Computed properties of Sn2BiTaO6 (Amm2)

Sn2BiTaO6 was modelled from Pb2SbTaO6 (Amm2; itself made from PbZrO3 by substitution) by replacing Sb by Bi, then replacing Pb by Sn.

Structure relaxed by PBEsol in the program VASP. Also run on that structure: the hybrid HSE06@PBE (GPAW). Relaxed separately: the machine-learned potential MACE-MPA-0.

Computing times, on virtual CPUs of a shared server
Method | k-points | One run
PBEsol (VASP) | 3×5×5 | not given
r2SCAN (VASP) | 3×5×5 | not given
HSE06@PBE (GPAW) | 2×3×3 | 2.3 min on 4 CPUs
MACE-MPA-0 | n/a | under 1 s on 1 CPU
One run is the wall time to compute the 10-atom cell from scratch, at fixed geometry with those k-points, plus any analysis of its bands, orbitals and charges, which differs between methods.

A machine-learned potential finds that this structure, once disturbed, distorts and gains at least 36 meV per atom. The HSE06@PBE k-mesh misses a band edge, which was reached by a step of 0.32 eV along the PBEsol bands. Spin-orbit coupling is left out of the properties listed below, though the crystal holds Bi.

The crystal is orthorhombic (Amm2). Its primitive cell in extended XYZ format, in Å:
10
Lattice="0 7.9704 0 -3.2459 0 3.1218 3.2459 0 3.1218" pbc="T T T"
O 1.48 0 1.901
O -1.48 0 1.901
O 0 6.17 3.712
O -1.24 3.985 5.027
O 1.24 3.985 5.027
O 0 1.801 3.712
Bi 0 3.985 2.97
Ta 0 0 2.993
Sn 0 5.729 5.777
Sn 0 2.241 5.777

Ta has 4 O at 1.84 to 1.94 Å; Sn has 3 O at 2.11 to 2.27 Å; Bi has 6 O at 2.27 to 2.40 Å.

Band gap (eV): PBEsol gives 2.06, HSE06@PBE gives 3.07
Formation energy (eV/atom): PBEsol gives −1.739, MACE-MPA-0 gives −1.869
Volume per atom (Å³): PBEsol gives 16.15, MACE-MPA-0 gives 17.61
Harmonic-mean electron mass (m_e): PBEsol gives 0.723

In PBEsol the gap is indirect; the valence edge is mainly O p.

At 0 K, MACE-MPA-0 finds it unstable against strain.